Relaxed structures: In3PAs2

One point defect at a time was put into In3PAs2: As vacancy; In vacancy (next to 3 As and 1 P). The perfect cell has 30 atoms. Its lattice was held, and the atoms relaxed.

A neutral In vacancy (next to 3 As and 1 P) in In3PAs2 (Imm2), 30-atom cell, relaxed in PBEsol:
29
Lattice="-6.3843 -6.3839 -3.0061 -6.3843 6.3839 -3.0061 8.5124 0 -6.0121" pbc="T T T"
In -2.212 -0.01 -10.643
As -2.131 -2.129 -9.036
As -2.146 2.124 -9.021
In 0.087 2.069 -7.574
In 4.147 2.074 -7.558
In -4.294 -2.071 -7.505
In 0.035 -2.094 -7.474
In 4.41 -2.085 -7.532
In -4.242 2.175 -7.381
As -4.238 -4.261 -6.004
As 0.032 -4.296 -6.002
P -8.529 -0.005 -6.006
P -4.232 -0.009 -5.978
P 0.035 0.011 -6.007
P 4.226 -0.013 -6.015
As -0.075 4.254 -6.048
As -4.643 4.258 -5.778
In 6.434 -0.009 -4.654
In -6.381 -4.363 -4.454
In -2.083 -0.076 -4.507
In 2.134 -0.115 -4.484
In -6.386 0.078 -4.542
In -2.274 4.306 -4.536
In -2.1 -4.232 -4.406
As -6.404 2.407 -3.25
P -6.404 6.204 -3.157
As -6.323 -2.111 -3.013
As -2.149 2.122 -3.011
As -1.752 -2.127 -2.794
